Relaxed structures: In2AlN3

One point defect at a time was put into In2AlN3: N vacancy (site 4 of 6); Al vacancy (site 2 of 2); In vacancy (site 2 of 4). The perfect cell has 36 atoms. Its lattice was held, and the atoms relaxed.

A neutral N vacancy (site 4 of 6) in In2AlN3 (P3m1), 36-atom cell, relaxed in r2SCAN (VASP):
{"group": "P31m", "cell": {"a": 5.873, "c": 16.687}, "sites": [["Al", "1a", 0, 0, 0.3291], ["Al", "1a", 0, 0, 0.6645], ["Al", "2b", "1/3", "2/3", 0.3441], ["Al", "2b", "1/3", "2/3", 0.6625], ["In", "1a", 0, 0, 0.0002], ["In", "2b", "1/3", "2/3", 0.0001], ["In", "3c", 0, 0.3083, 0.5006], ["In", "3c", 0, 0.334, 0.8229], ["In", "3c", 0, 0.3348, 0.1775], ["N", "1a", 0, 0, 0.1309], ["N", "1a", 0, 0, 0.7755], ["N", "2b", "1/3", "2/3", 0.1303], ["N", "2b", "1/3", "2/3", 0.4556], ["N", "2b", "1/3", "2/3", 0.774], ["N", "3c", 0, 0.3293, 0.3132], ["N", "3c", 0, 0.3325, 0.6318], ["N", "3c", 0, 0.3334, 0.952]]}

A neutral N vacancy (site 4 of 6) in In2AlN3 (P3m1), 36-atom cell, relaxed in PBEsol (VASP):
{"group": "P31m", "cell": {"a": 5.864, "c": 16.654}, "sites": [["Al", "1a", 0, 0, 0.329], ["Al", "1a", 0, 0, 0.6641], ["Al", "2b", "1/3", "2/3", 0.3434], ["Al", "2b", "1/3", "2/3", 0.6622], ["In", "1a", 0, 0, 0.0004], ["In", "2b", "1/3", "2/3", 0.0003], ["In", "3c", 0, 0.308, 0.5006], ["In", "3c", 0, 0.334, 0.8233], ["In", "3c", 0, 0.3347, 0.1775], ["N", "1a", 0, 0, 0.131], ["N", "1a", 0, 0, 0.7759], ["N", "2b", "1/3", "2/3", 0.1304], ["N", "2b", "1/3", "2/3", 0.4557], ["N", "2b", "1/3", "2/3", 0.7743], ["N", "3c", 0, 0.3302, 0.3128], ["N", "3c", 0, 0.3324, 0.6315], ["N", "3c", 0, 0.3334, 0.9523]]}

A neutral Al vacancy (site 2 of 2) in In2AlN3 (P3m1), 36-atom cell, spin-polarized, relaxed in r2SCAN (VASP):
{"group": "P31m", "cell": {"a": 5.873, "c": 16.687}, "sites": [["Al", "1a", 0, 0, 0.3424], ["Al", "2b", "1/3", "2/3", 0.3396], ["Al", "2b", "1/3", "2/3", 0.6642], ["In", "1a", 0, 0, 0.9992], ["In", "2b", "1/3", "2/3", 0.0031], ["In", "3c", 0, 0.3307, 0.1786], ["In", "3c", 0, 0.3387, 0.5003], ["In", "3c", 0, 0.3456, 0.825], ["N", "1a", 0, 0, 0.1278], ["N", "1a", 0, 0, 0.4557], ["N", "1a", 0, 0, 0.7962], ["N", "2b", "1/3", "2/3", 0.131], ["N", "2b", "1/3", "2/3", 0.4493], ["N", "2b", "1/3", "2/3", 0.7755], ["N", "3c", 0, 0.3309, 0.3089], ["N", "3c", 0, 0.3367, 0.9536], ["N", "3c", 0, 0.4342, 0.6236]]}

A neutral Al vacancy (site 2 of 2) in In2AlN3 (P3m1), 36-atom cell, spin-polarized, relaxed in PBEsol (VASP):
{"group": "P31m", "cell": {"a": 5.864, "c": 16.654}, "sites": [["Al", "1a", 0, 0, 0.3422], ["Al", "2b", "1/3", "2/3", 0.3392], ["Al", "2b", "1/3", "2/3", 0.6643], ["In", "1a", 0, 0, 0.9991], ["In", "2b", "1/3", "2/3", 0.0028], ["In", "3c", 0, 0.3307, 0.1785], ["In", "3c", 0, 0.3386, 0.5014], ["In", "3c", 0, 0.3417, 0.8245], ["N", "1a", 0, 0, 0.1276], ["N", "1a", 0, 0, 0.4561], ["N", "1a", 0, 0, 0.7937], ["N", "2b", "1/3", "2/3", 0.1308], ["N", "2b", "1/3", "2/3", 0.4496], ["N", "2b", "1/3", "2/3", 0.7766], ["N", "3c", 0, 0.3309, 0.3085], ["N", "3c", 0, 0.3366, 0.9537], ["N", "3c", 0, 0.4325, 0.6238]]}

A neutral In vacancy (site 2 of 4) in In2AlN3 (P3m1), 36-atom cell, spin-polarized, relaxed in r2SCAN (VASP):
{"group": "P31m", "cell": {"a": 5.873, "c": 16.687}, "sites": [["Al", "1a", 0, 0, 0.3406], ["Al", "1a", 0, 0, 0.6619], ["Al", "2b", "1/3", "2/3", 0.3414], ["Al", "2b", "1/3", "2/3", 0.6621], ["In", "2b", "1/3", "2/3", 0.0073], ["In", "3c", 0, 0.3298, 0.1793], ["In", "3c", 0, 0.332, 0.821], ["In", "3c", 0, 0.3329, 0.5001], ["N", "1a", 0, 0, 0.1348], ["N", "1a", 0, 0, 0.4525], ["N", "1a", 0, 0, 0.7737], ["N", "2b", "1/3", "2/3", 0.133], ["N", "2b", "1/3", "2/3", 0.4531], ["N", "2b", "1/3", "2/3", 0.7736], ["N", "3c", 0, 0.3331, 0.6315], ["N", "3c", 0, 0.3349, 0.3112], ["N", "3c", 0, 0.3598, 0.9485]]}

A neutral In vacancy (site 2 of 4) in In2AlN3 (P3m1), 36-atom cell, spin-polarized, relaxed in PBEsol (VASP):
{"group": "P31m", "cell": {"a": 5.864, "c": 16.654}, "sites": [["Al", "1a", 0, 0, 0.3387], ["Al", "1a", 0, 0, 0.662], ["Al", "2b", "1/3", "2/3", 0.3411], ["Al", "2b", "1/3", "2/3", 0.6623], ["In", "2b", "1/3", "2/3", 0.0027], ["In", "3c", 0, 0.3314, 0.8229], ["In", "3c", 0, 0.3323, 0.5004], ["In", "3c", 0, 0.3395, 0.1787], ["N", "1a", 0, 0, 0.1468], ["N", "1a", 0, 0, 0.4514], ["N", "1a", 0, 0, 0.7739], ["N", "2b", "1/3", "2/3", 0.1299], ["N", "2b", "1/3", "2/3", 0.4532], ["N", "2b", "1/3", "2/3", 0.7744], ["N", "3c", 0, 0.3332, 0.6311], ["N", "3c", 0, 0.3365, 0.3105], ["N", "3c", 0, 0.3479, 0.9496]]}
